Relaxed structures: MgCd4Se2Te3

Films of MgCd4Se2Te3 with (11-20) faces were cut to different thicknesses. Each has the bulk's composition, and bare surfaces. Indices refer to the conventional cell of the ordered crystal (R3m). The in-plane lattice was held at the bulk's, and all atoms relaxed.

MgCd4Se2Te3 (R3m), relaxed in HSE06 (our DFT code):
{"group": "R3m", "cell": {"a": 4.508, "c": 55.213}, "sites": [["Cd", "3a", 0, 0, 0.2002], ["Cd", "3a", 0, 0, 0.4012], ["Cd", "3a", 0, 0, 0.596], ["Cd", "3a", 0, 0, 0.8046], ["Mg", "3a", 0, 0, 0.9982], ["Se", "3a", 0, 0, 0.2484], ["Se", "3a", 0, 0, 0.8528], ["Te", "3a", 0, 0, 0.0488], ["Te", "3a", 0, 0, 0.4524], ["Te", "3a", 0, 0, 0.6475]]}

MgCd4Se2Te3 (R3m), relaxed in LDA (SIESTA):
{"group": "R3m", "cell": {"a": 4.429, "c": 54.225}, "sites": [["Cd", "3a", 0, 0, 0.1999], ["Cd", "3a", 0, 0, 0.4017], ["Cd", "3a", 0, 0, 0.5954], ["Cd", "3a", 0, 0, 0.8048], ["Mg", "3a", 0, 0, 0.9982], ["Se", "3a", 0, 0, 0.2482], ["Se", "3a", 0, 0, 0.853], ["Te", "3a", 0, 0, 0.0493], ["Te", "3a", 0, 0, 0.4527], ["Te", "3a", 0, 0, 0.6468]]}

The (11-20) surface of MgCd4Se2Te3 (R3m), 4.5 Å film, relaxed in HSE06 (our DFT code):
20
Lattice="18.5879 -0.0002 0 -1.0933 7.7315 0 0 0 15.2329" pbc="T T F"
Te 12.164 0.066 6.137
Te 15.512 3.247 6.156
Te 0.15 6.568 6.208
Se 7.804 4.761 6.435
Se 4.572 1.868 6.454
Cd 14.607 0.83 7.235
Cd 6.941 2.475 7.333
Mg 17.858 4.19 7.255
Cd 10.163 5.439 7.306
Cd 2.622 7.278 7.265
Cd 10.71 1.573 7.927
Cd 6.395 6.341 7.9
Mg 18.405 0.325 7.978
Cd 3.168 3.412 7.968
Cd 14.06 4.696 7.997
Se 8.351 0.895 8.798
Se 4.025 5.734 8.779
Te 0.697 2.703 9.025
Te 11.617 3.932 9.095
Te 14.965 7.113 9.077

The (11-20) surface of MgCd4Se2Te3 (R3m), 4.5 Å film, relaxed in PBEsol (our DFT code):
20
Lattice="18.4136 0 0 -1.083 7.6584 0 0 0 15.2329" pbc="T T F"
Te 12.053 0.056 6.145
Te 15.387 3.159 6.158
Te 0.16 6.535 6.171
Se 4.526 1.865 6.443
Se 7.726 4.717 6.422
Cd 14.472 0.779 7.269
Cd 6.872 2.456 7.348
Mg 17.674 4.205 7.31
Cd 10.061 5.383 7.32
Cd 2.595 7.221 7.274
Mg 18.216 0.376 7.923
Cd 10.602 1.554 7.913
Cd 6.331 6.285 7.885
Cd 3.136 3.391 7.959
Cd 13.931 4.608 7.964
Se 8.268 0.888 8.811
Se 3.985 5.694 8.79
Te 0.701 2.706 9.062
Te 11.512 3.885 9.088
Te 14.846 6.988 9.075

The (11-20) surface of MgCd4Se2Te3 (R3m), 4.5 Å film, relaxed in r2SCAN (our DFT code):
20
Lattice="18.5579 -0.0029 0 -1.0926 7.7268 0 0 0 15.2329" pbc="T T F"
Te 12.145 0.053 6.125
Te 15.479 3.245 6.147
Te 0.151 6.571 6.207
Se 4.572 1.864 6.45
Se 7.799 4.746 6.429
Cd 14.573 0.835 7.246
Cd 6.933 2.471 7.349
Mg 17.821 4.195 7.259
Cd 10.148 5.433 7.323
Cd 2.618 7.276 7.278
Cd 10.694 1.569 7.91
Cd 6.387 6.334 7.884
Mg 18.367 0.331 7.974
Cd 3.164 3.413 7.955
Cd 14.026 4.698 7.987
Se 8.345 0.883 8.804
Se 4.026 5.727 8.783
Te 0.697 2.707 9.026
Te 11.599 3.916 9.108
Te 14.933 7.108 9.086

The (11-20) surface of MgCd4Se2Te3 (R3m), 4.5 Å film, relaxed in LDA (SIESTA):
20
Lattice="18.2549 -0.0014 0 -1.0742 7.5965 0 0 0 15.2329" pbc="T T F"
Te 11.943 0.058 6.135
Te 15.271 3.112 6.156
Te 0.181 6.472 6.152
Se 4.501 1.833 6.403
Se 7.655 4.673 6.383
Cd 14.325 0.776 7.316
Cd 9.952 5.356 7.348
Cd 2.585 7.158 7.311
Cd 6.811 2.441 7.378
Mg 17.511 4.196 7.372
Mg 18.048 0.398 7.861
Cd 10.489 1.558 7.885
Cd 3.122 3.359 7.922
Cd 13.788 4.574 7.917
Cd 6.274 6.239 7.855
Se 8.192 0.875 8.849
Se 3.964 5.632 8.83
Te 0.718 2.674 9.081
Te 11.406 3.857 9.098
Te 14.734 6.911 9.077

The (11-20) surface of MgCd4Se2Te3 (R3m), 6.7 Å film, relaxed in HSE06 (our DFT code):
30
Lattice="18.5879 -0.0002 0 -1.0933 7.7315 0 0 0 17.4658" pbc="T T F"
Te 11.891 0.358 6.2
Te 15.337 3.51 6.199
Te 0.092 6.629 6.284
Se 4.499 1.91 6.471
Se 7.587 4.929 6.457
Cd 14.519 0.943 6.845
Mg 17.935 4.066 6.842
Cd 10.069 5.519 6.899
Cd 6.966 2.477 7.018
Cd 2.705 7.196 6.996
Se 8.276 0.957 8.733
Cd 10.966 1.27 8.733
Te 0.727 2.625 8.733
Cd 3.576 2.986 8.733
Te 11.577 4.059 8.733
Cd 14.442 4.419 8.733
Se 4.006 5.685 8.733
Cd 6.683 6.001 8.733
Te 14.912 7.238 8.733
Mg -0.87 7.591 8.733
Cd 6.966 2.477 10.448
Cd 2.705 7.196 10.47
Cd 14.519 0.943 10.621
Mg 17.935 4.066 10.624
Cd 10.069 5.519 10.567
Se 4.499 1.91 10.995
Se 7.587 4.929 11.009
Te 0.092 6.629 11.182
Te 11.891 0.358 11.266
Te 15.337 3.51 11.267

The (11-20) surface of MgCd4Se2Te3 (R3m), 6.7 Å film, relaxed in PBEsol (our DFT code):
30
Lattice="18.4136 0 0 -1.083 7.6584 0 0 0 17.4658" pbc="T T F"
Te 11.767 0.358 6.212
Te 15.162 3.479 6.204
Te 0.099 6.587 6.269
Se 4.456 1.896 6.472
Se 7.508 4.89 6.458
Cd 14.363 0.94 6.903
Mg 17.758 4.035 6.864
Cd 9.964 5.477 6.961
Cd 6.895 2.466 7.076
Cd 2.677 7.135 7.051
Se 8.214 0.93 8.733
Cd 10.878 1.237 8.733
Te 0.748 2.599 8.733
Cd 3.568 2.941 8.733
Te 11.483 4.001 8.733
Cd 14.319 4.356 8.733
Se 3.989 5.613 8.733
Cd 6.643 5.931 8.733
Te 14.779 7.151 8.733
Mg -0.834 7.504 8.733
Cd 6.895 2.466 10.39
Cd 2.677 7.135 10.415
Cd 9.964 5.477 10.505
Cd 14.363 0.94 10.563
Mg 17.758 4.035 10.601
Se 4.456 1.896 10.994
Se 7.508 4.89 11.008
Te 0.099 6.587 11.197
Te 11.767 0.358 11.254
Te 15.162 3.479 11.262

The (11-20) surface of MgCd4Se2Te3 (R3m), 6.7 Å film, relaxed in r2SCAN (our DFT code):
30
Lattice="18.5579 -0.0029 0 -1.0926 7.7268 0 0 0 17.4658" pbc="T T F"
Te 11.862 0.357 6.191
Te 15.309 3.504 6.189
Te 0.091 6.632 6.282
Se 4.493 1.908 6.467
Se 7.572 4.926 6.452
Mg 17.907 4.064 6.838
Cd 14.481 0.948 6.867
Cd 10.047 5.522 6.925
Cd 6.953 2.482 7.045
Cd 2.697 7.197 7.022
Se 8.269 0.942 8.733
Cd 10.957 1.25 8.733
Te 0.73 2.63 8.733
Cd 3.582 2.977 8.733
Te 11.565 4.043 8.733
Cd 14.431 4.396 8.733
Se 4.01 5.671 8.733
Cd 6.683 5.988 8.733
Te 14.885 7.223 8.733
Mg -0.869 7.593 8.733
Cd 6.953 2.482 10.421
Cd 2.697 7.197 10.444
Cd 10.047 5.522 10.541
Cd 14.481 0.948 10.599
Mg 17.907 4.064 10.628
Se 4.493 1.908 10.998
Se 7.572 4.926 11.014
Te 0.091 6.632 11.184
Te 11.862 0.357 11.275
Te 15.309 3.504 11.277

The (11-20) surface of MgCd4Se2Te3 (R3m), 6.7 Å film, relaxed in LDA (SIESTA):
30
Lattice="18.2549 -0.0014 0 -1.0742 7.5965 0 0 0 17.4658" pbc="T T F"
Te 11.638 0.377 6.212
Te 15.01 3.471 6.202
Te 0.091 6.546 6.266
Se 7.424 4.865 6.45
Se 4.412 1.887 6.46
Cd 14.221 0.944 6.934
Mg 17.622 3.977 6.85
Cd 9.869 5.445 6.992
Cd 6.842 2.445 7.098
Cd 2.663 7.069 7.07
Se 8.157 0.901 8.733
Cd 10.795 1.217 8.733
Te 0.768 2.569 8.733
Cd 3.567 2.889 8.733
Te 11.394 3.961 8.733
Cd 14.208 4.308 8.733
Se 3.971 5.54 8.733
Cd 6.599 5.865 8.733
Te 14.651 7.089 8.733
Mg -0.818 7.437 8.733
Cd 6.842 2.445 10.368
Cd 2.663 7.069 10.396
Cd 14.221 0.944 10.532
Cd 9.869 5.445 10.473
Mg 17.622 3.977 10.615
Se 4.412 1.887 11.006
Se 7.424 4.865 11.016
Te 0.091 6.546 11.199
Te 11.638 0.377 11.254
Te 15.01 3.471 11.264

The (11-20) surface of MgCd4Se2Te3 (R3m), 8.9 Å film, relaxed in HSE06 (our DFT code):
40
Lattice="18.5879 -0.0002 0 -1.0933 7.7315 0 0 0 19.6988" pbc="T T F"
Te 11.901 0.329 6.08
Te 15.348 3.49 6.09
Te 0.135 6.629 6.2
Se 4.507 1.903 6.493
Se 7.581 4.911 6.454
Cd 14.47 0.985 6.91
Mg 17.869 4.145 6.958
Cd 10.031 5.569 7.003
Cd 6.923 2.513 7.207
Cd 2.666 7.232 7.161
Cd 10.885 1.346 8.489
Cd 14.319 4.507 8.486
Mg -0.944 7.685 8.509
Cd 3.492 3.078 8.608
Cd 6.633 6.079 8.606
Te 0.67 2.686 8.82
Te 11.514 4.093 8.815
Te 14.874 7.281 8.769
Se 8.248 0.989 8.861
Se 3.984 5.73 8.855
Se 4.531 1.864 10.844
Se 7.701 4.855 10.838
Te 12.061 0.227 10.884
Te 15.42 3.415 10.93
Te 0.123 6.551 10.879
Cd 7.18 2.213 11.093
Cd 2.945 6.944 11.09
Cd 14.865 0.641 11.212
Mg -0.398 3.819 11.19
Cd 10.339 5.212 11.209
Cd 3.213 3.366 12.538
Cd 6.377 6.379 12.491
Mg 18.416 0.279 12.741
Cd 10.577 1.703 12.696
Cd 13.923 4.851 12.789
Se 8.128 1.045 13.245
Se 3.96 5.769 13.206
Te 0.682 2.763 13.498
Te 11.354 4.194 13.619
Te 14.802 7.356 13.608

The (11-20) surface of MgCd4Se2Te3 (R3m), 8.9 Å film, relaxed in PBEsol (our DFT code):
40
Lattice="18.4136 0 0 -1.083 7.6584 0 0 0 19.6988" pbc="T T F"
Te 11.779 0.324 6.098
Te 15.179 3.456 6.105
Te 0.154 6.574 6.179
Se 4.466 1.885 6.512
Se 7.506 4.864 6.468
Cd 14.307 0.988 6.981
Mg 17.681 4.128 7.022
Cd 9.922 5.533 7.079
Cd 2.635 7.168 7.224
Cd 6.849 2.502 7.282
Cd 10.791 1.326 8.493
Cd 14.183 4.456 8.492
Mg -0.923 7.614 8.484
Cd 3.475 3.038 8.626
Cd 6.585 6.015 8.616
Te 11.41 4.045 8.843
Te 14.731 7.203 8.792
Se 8.183 0.969 8.887
Te 0.683 2.664 8.856
Se 3.962 5.663 8.873
Se 4.504 1.834 10.826
Se 7.641 4.798 10.812
Te 0.142 6.493 10.843
Te 11.952 0.215 10.856
Te 15.272 3.374 10.907
Cd 7.127 2.186 11.083
Cd 2.934 6.867 11.073
Cd 14.725 0.626 11.206
Mg -0.382 3.785 11.215
Cd 10.25 5.155 11.206
Cd 6.307 6.331 12.416
Cd 3.176 3.339 12.475
Cd 10.463 1.703 12.62
Mg 18.223 0.299 12.677
Cd 13.766 4.817 12.717
Se 8.047 1.035 13.231
Se 3.924 5.714 13.187
Te 0.696 2.745 13.52
Te 11.238 4.153 13.601
Te 14.637 7.285 13.594

The (11-20) surface of MgCd4Se2Te3 (R3m), 8.9 Å film, relaxed in r2SCAN (our DFT code):
40
Lattice="18.5579 -0.0029 0 -1.0926 7.7268 0 0 0 19.6988" pbc="T T F"
Te 11.873 0.324 6.067
Te 15.317 3.484 6.078
Te 0.139 6.632 6.199
Se 4.505 1.901 6.492
Se 7.565 4.905 6.45
Cd 14.428 0.993 6.936
Mg 17.837 4.145 6.951
Cd 10.003 5.576 7.036
Cd 6.908 2.522 7.247
Cd 2.658 7.236 7.192
Cd 10.873 1.332 8.483
Cd 14.3 4.492 8.482
Mg -0.94 7.685 8.511
Cd 3.493 3.073 8.608
Cd 6.628 6.069 8.605
Te 0.671 2.691 8.816
Te 11.497 4.078 8.821
Te 14.848 7.269 8.771
Se 8.24 0.977 8.874
Se 3.984 5.72 8.865
Se 4.53 1.856 10.833
Se 7.694 4.841 10.825
Te 12.043 0.215 10.877
Te 15.394 3.405 10.928
Te 0.125 6.554 10.883
Cd 7.174 2.206 11.094
Cd 2.947 6.937 11.091
Cd 14.846 0.628 11.217
Mg -0.394 3.822 11.188
Cd 10.326 5.195 11.215
Cd 3.204 3.373 12.506
Cd 6.362 6.385 12.452
Mg 18.384 0.282 12.747
Cd 10.549 1.713 12.663
Cd 13.881 4.856 12.763
Se 8.112 1.042 13.249
Se 3.959 5.764 13.207
Te 0.685 2.769 13.499
Te 11.327 4.188 13.632
Te 14.771 7.347 13.621

The (11-20) surface of MgCd4Se2Te3 (R3m), 8.9 Å film, relaxed in LDA (SIESTA):
40
Lattice="18.2549 -0.0014 0 -1.0742 7.5965 0 0 0 19.6988" pbc="T T F"
Te 11.672 0.314 6.096
Te 15.036 3.42 6.096
Te 0.165 6.535 6.175
Se 4.432 1.873 6.505
Se 7.435 4.825 6.461
Mg 17.532 4.092 7.038
Cd 14.162 0.988 7.055
Cd 9.827 5.496 7.151
Cd 2.614 7.121 7.29
Cd 6.786 2.493 7.357
Cd 10.702 1.308 8.471
Cd 14.057 4.408 8.468
Mg -0.923 7.565 8.459
Cd 3.446 3.012 8.609
Cd 6.533 5.968 8.6
Te 14.601 7.13 8.832
Se 8.126 0.951 8.936
Te 0.682 2.649 8.892
Te 11.317 3.996 8.884
Se 3.941 5.607 8.919
Te 11.854 0.198 10.814
Se 4.478 1.808 10.78
Se 7.589 4.749 10.763
Te 0.145 6.447 10.807
Te 15.138 3.332 10.867
Cd 7.07 2.17 11.099
Cd 2.909 6.81 11.089
Cd 14.594 0.609 11.231
Mg -0.386 3.767 11.24
Cd 10.165 5.106 11.227
Cd 6.249 6.291 12.342
Cd 3.151 3.323 12.409
Cd 10.364 1.698 12.547
Cd 13.625 4.787 12.643
Mg 18.069 0.293 12.661
Se 7.972 1.027 13.238
Se 3.895 5.672 13.194
Te 0.702 2.737 13.524
Te 11.135 4.112 13.603
Te 14.498 7.219 13.603
